Relaxed structures: Mo2RuTe4

One point defect at a time was put into Mo2RuTe4: Te-on-Mo antisite (site 3 of 4); Ru vacancy (site 2 of 2); Te vacancy (site 3 of 8). The perfect cell has 28 atoms. Its lattice was held, and the atoms relaxed.

Mo2RuTe4 (P1), relaxed in r2SCAN:
28
Lattice="-6.5439 -7.1417 0.0065 6.6745 -0.3845 7.1502 -1.0218 6.7555 7.1573" pbc="T T T"
Te -1.248 -1.165 2.039
Te -5.151 -2.847 3.738
Te -1.755 -4.126 4.413
Mo -0.458 -1.732 4.725
Te 0.775 0.666 4.957
Te -2.691 -0.469 5.642
Te 4.429 -0.468 5.635
Mo 0.544 -3.892 5.852
Mo -0.032 3.248 5.852
Mo -5.296 -1.54 6.167
Mo 1.824 -1.539 6.161
Mo -1.677 -2.824 6.797
Mo -2.253 4.317 6.797
Ru -0.444 -0.39 7.155
Ru -1.02 6.751 7.156
Te 2.823 -3.873 7.369
Te 2.247 3.268 7.369
Te -0.684 -5.028 8.152
Te -1.26 2.113 8.152
Ru 0.6 -2.642 8.301
Ru 0.024 4.499 8.302
Te -5.337 -0.286 8.569
Te 1.783 -0.285 8.562
Te -1.694 -1.55 9.196
Te 0.948 3.909 10.888
Te 4.343 2.631 11.563
Mo -0.903 -2.117 11.882
Te 0.33 0.28 12.114

Mo2RuTe4 (P1), relaxed in PBEsol:
28
Lattice="-6.4093 -6.9891 -0.039 6.5613 -0.353 7.0279 -0.9863 6.6433 7.0417" pbc="T T T"
Te -1.293 -1.095 1.993
Te -4.978 -2.792 3.647
Te -1.729 -4.054 4.291
Mo -0.422 -1.676 4.581
Te 0.83 0.683 4.789
Te -2.613 -0.382 5.479
Te 4.366 -0.386 5.492
Mo 0.553 -3.837 5.737
Mo -0.016 3.156 5.764
Mo -5.129 -1.48 6.034
Mo 1.85 -1.483 6.047
Mo -1.671 -2.737 6.656
Mo -2.24 4.256 6.682
Ru 0.159 -7.312 6.971
Ru -0.41 -0.32 6.998
Te 2.782 -3.83 7.262
Te 2.213 3.163 7.288
Te -0.689 -4.901 8.032
Te -1.258 2.092 8.059
Ru 0.596 -2.554 8.165
Ru 0.027 4.439 8.192
Te -5.181 -0.208 8.411
Te 1.798 -0.212 8.424
Te -1.71 -1.444 9.009
Te 1.015 3.847 10.701
Te 4.263 2.586 11.346
Mo -0.839 -2.026 11.596
Te 0.413 0.333 11.804

Mo2RuTe4 (P1), relaxed in r2SCAN+D3(BJ):
28
Lattice="-6.4441 -7.0371 0.0167 6.5879 -0.403 7.0604 -1.0343 6.672 7.0694" pbc="T T T"
Te -1.274 -1.12 2.015
Te -5.05 -2.819 3.702
Te -1.754 -4.109 4.34
Mo -0.448 -1.721 4.646
Te 0.797 0.657 4.854
Te 4.376 -0.452 5.537
Te -2.657 -0.433 5.55
Mo 0.538 -3.877 5.787
Mo -0.051 3.179 5.783
Mo -5.209 -1.507 6.109
Mo 1.824 -1.526 6.096
Mo -1.68 -2.794 6.715
Mo -2.269 4.262 6.712
Ru 0.154 -7.42 7.073
Ru -0.435 -0.364 7.069
Te 2.788 -3.873 7.313
Te 2.199 3.183 7.31
Te -0.698 -4.976 8.093
Te -1.287 2.08 8.089
Ru 0.589 -2.609 8.228
Ru 0 4.447 8.224
Te 1.785 -0.256 8.489
Te -5.248 -0.237 8.502
Te -1.72 -1.504 9.088
Te 0.949 3.834 10.758
Te 4.245 2.544 11.396
Mo -0.893 -2.105 11.719
Te 0.352 0.273 11.927

A neutral Te-on-Mo antisite (site 3 of 4) in Mo2RuTe4 (P1), 28-atom cell, relaxed in r2SCAN:
28
Lattice="-6.5439 -7.1417 0.0065 6.6745 -0.3845 7.1502 -1.0218 6.7555 7.1573" pbc="T T T"
Te -1.359 -1.115 2.01
Te -5.104 -2.871 3.802
Te -1.528 -4.229 3.981
Mo -0.486 -1.687 4.598
Te 0.754 0.67 4.953
Te -2.749 -0.263 5.525
Te 4.418 -0.439 5.675
Mo 0.58 -3.988 5.824
Mo -0.071 3.234 5.845
Mo -5.265 -1.568 6.215
Mo 1.791 -1.532 6.176
Te -1.524 -2.787 6.739
Mo -2.296 4.312 6.801
Ru -0.485 -0.313 7.136
Ru -0.993 6.714 7.19
Te 2.797 -3.853 7.368
Te 2.09 3.239 7.444
Te -0.485 -5.177 8.246
Te -1.358 2.112 8.183
Ru -0.074 4.458 8.311
Ru 0.632 -2.644 8.39
Te -5.31 -0.36 8.615
Te 1.736 -0.258 8.558
Te -1.696 -1.485 9.406
Te 0.929 3.928 10.911
Te 4.305 2.648 11.549
Mo -0.886 -2.087 11.922
Te 0.404 0.253 12.131

A neutral Te-on-Mo antisite (site 3 of 4) in Mo2RuTe4 (P1), 28-atom cell, relaxed in PBEsol:
28
Lattice="-6.4093 -6.9891 -0.039 6.5613 -0.353 7.0279 -0.9863 6.6433 7.0417" pbc="T T T"
Ru -6.386 -6.969 -0.034
Te -1.408 -1.044 1.956
Te -4.934 -2.813 3.713
Te -1.517 -4.181 3.901
Mo -0.459 -1.647 4.462
Te 0.805 0.681 4.756
Te -2.671 -0.208 5.387
Te 4.348 -0.358 5.521
Mo 0.59 -3.949 5.717
Mo -0.054 3.136 5.758
Mo -5.113 -1.504 6.078
Mo 1.816 -1.479 6.054
Te -1.506 -2.741 6.598
Mo -2.28 4.266 6.675
Ru -0.438 -0.234 6.97
Te 2.759 -3.807 7.266
Te 2.066 3.15 7.371
Te -1.337 2.098 8.048
Ru -0.069 4.42 8.206
Te -0.458 -5.042 8.258
Ru 0.624 -2.548 8.25
Te -5.15 -0.265 8.443
Te 1.764 -0.18 8.412
Te -1.717 -1.348 9.185
Te 0.983 3.848 10.723
Te 4.214 2.598 11.332
Mo -0.828 -2 11.621
Te 0.48 0.299 11.793

A neutral Ru vacancy (site 2 of 2) in Mo2RuTe4 (P1), 28-atom cell, relaxed in r2SCAN:
27
Lattice="-6.5439 -7.1417 0.0065 6.6745 -0.3845 7.1502 -1.0218 6.7555 7.1573" pbc="T T T"
Te -1.216 -1.191 2.047
Te -5.222 -2.652 3.647
Te -1.751 -4.142 4.425
Mo -0.448 -1.744 4.764
Te 0.77 0.673 4.941
Te -2.701 -0.478 5.629
Te 4.413 -0.466 5.684
Mo -0.025 3.259 5.824
Mo 0.529 -3.922 5.895
Mo -5.287 -1.556 6.153
Mo 1.808 -1.564 6.217
Mo -1.662 -2.821 6.83
Mo -2.239 4.295 6.79
Ru -0.453 -0.425 7.163
Ru -1.017 6.717 7.159
Te 2.87 -3.779 7.332
Te 2.265 3.224 7.345
Te -0.584 -5.037 8.12
Te -1.231 2.098 8.139
Ru 0.056 4.475 8.287
Te -5.304 -0.316 8.566
Te 1.719 -0.329 8.588
Te -1.817 -1.527 9.198
Te 0.932 3.935 10.89
Te 4.357 2.628 11.542
Mo -0.924 -2.097 11.86
Te 0.345 0.294 12.134

A neutral Ru vacancy (site 2 of 2) in Mo2RuTe4 (P1), 28-atom cell, relaxed in PBEsol:
27
Lattice="-6.4093 -6.9891 -0.039 6.5613 -0.353 7.0279 -0.9863 6.6433 7.0417" pbc="T T T"
Te -1.254 -1.109 2.007
Te -5.087 -2.606 3.52
Te -1.731 -4.07 4.297
Mo -0.414 -1.688 4.608
Te 0.822 0.692 4.766
Te -2.625 -0.394 5.467
Te 4.338 -0.38 5.556
Mo -0.016 3.172 5.74
Mo 0.542 -3.853 5.777
Mo -5.121 -1.502 6.01
Mo 1.827 -1.523 6.101
Mo -1.644 -2.747 6.678
Mo -2.232 4.233 6.693
Ru -7.382 -0.346 6.991
Ru -0.423 -0.336 6.989
Te 2.802 -3.732 7.289
Te 2.236 3.111 7.251
Te -0.553 -4.883 8.037
Te -1.232 2.074 8.053
Ru 0.064 4.414 8.176
Te -5.133 -0.244 8.397
Te 1.735 -0.236 8.438
Te -1.776 -1.454 9.008
Te 1.007 3.878 10.703
Te 4.251 2.576 11.349
Mo -0.878 -2.01 11.585
Te 0.417 0.342 11.814

A neutral Te vacancy (site 3 of 8) in Mo2RuTe4 (P1), 28-atom cell, relaxed in r2SCAN:
27
Lattice="-6.5439 -7.1417 0.0065 6.6745 -0.3845 7.1502 -1.0218 6.7555 7.1573" pbc="T T T"
Te -1.195 -1.155 2.037
Te -5.143 -2.819 3.749
Te -1.747 -4.132 4.406
Mo -0.474 -1.729 4.742
Te 0.772 0.668 4.949
Te 4.399 -0.459 5.637
Te -2.727 -0.473 5.713
Mo 0.561 -3.882 5.841
Mo -0.042 3.255 5.85
Mo -5.362 -1.547 6.231
Mo 1.825 -1.539 6.163
Mo -1.657 -2.85 6.804
Mo -2.269 4.313 6.811
Ru -7.506 -0.477 7.115
Ru -0.446 -0.398 7.156
Te 2.816 -3.886 7.39
Te 2.253 3.283 7.353
Te -0.611 -5.068 8.141
Te -1.255 2.096 8.146
Ru 0.023 4.529 8.215
Ru 0.601 -2.638 8.306
Te 1.783 -0.283 8.561
Te -1.712 -1.548 9.191
Te 0.932 3.978 10.843
Te 4.309 2.637 11.581
Mo -0.922 -2.125 11.876
Te 0.328 0.268 12.111

A neutral Te vacancy (site 3 of 8) in Mo2RuTe4 (P1), 28-atom cell, relaxed in PBEsol:
27
Lattice="-6.4093 -6.9891 -0.039 6.5613 -0.353 7.0279 -0.9863 6.6433 7.0417" pbc="T T T"
Te -1.243 -1.089 1.992
Te -4.961 -2.757 3.659
Te -1.721 -4.061 4.287
Mo -0.439 -1.673 4.599
Te 0.827 0.685 4.786
Te -2.646 -0.386 5.545
Te 4.34 -0.37 5.498
Mo 0.57 -3.824 5.727
Mo -0.025 3.171 5.76
Mo -5.197 -1.482 6.102
Mo 1.852 -1.488 6.051
Mo -1.649 -2.764 6.666
Mo -2.253 4.253 6.693
Ru -7.339 -0.393 6.941
Ru -0.409 -0.329 6.997
Te 2.775 -3.843 7.286
Te 2.221 3.174 7.271
Te -0.617 -4.941 8.026
Te -1.258 2.077 8.052
Ru 0.025 4.459 8.109
Ru 0.596 -2.548 8.171
Te 1.8 -0.209 8.42
Te -1.721 -1.441 9.004
Te 0.999 3.916 10.657
Te 4.231 2.596 11.357
Mo -0.854 -2.03 11.596
Te 0.413 0.326 11.801

A neutral Te vacancy (site 3 of 8) in Mo2RuTe4 (P1), 28-atom cell, relaxed in r2SCAN+D3(BJ):
27
Lattice="-6.4441 -7.0371 0.0167 6.5879 -0.403 7.0604 -1.0343 6.672 7.0694" pbc="T T T"
Te -1.224 -1.112 2.015
Te -5.04 -2.786 3.713
Te -1.746 -4.115 4.335
Mo -0.462 -1.718 4.663
Te 0.804 0.659 4.837
Te 4.35 -0.439 5.544
Te -2.69 -0.433 5.617
Mo 0.554 -3.865 5.778
Mo -0.061 3.189 5.781
Mo 1.827 -1.529 6.1
Mo -5.273 -1.512 6.173
Mo -1.659 -2.817 6.724
Mo -2.283 4.259 6.724
Ru -7.412 -0.427 7.04
Ru -0.433 -0.371 7.067
Te 2.78 -3.896 7.344
Te 2.207 3.198 7.294
Te -0.628 -5.015 8.088
Te -1.283 2.065 8.084
Ru -0.003 4.475 8.141
Ru 0.587 -2.603 8.234
Te 1.787 -0.254 8.488
Te -1.743 -1.491 9.082
Te 0.937 3.904 10.714
Te 4.214 2.553 11.41
Mo -0.908 -2.11 11.716
Te 0.353 0.266 11.928
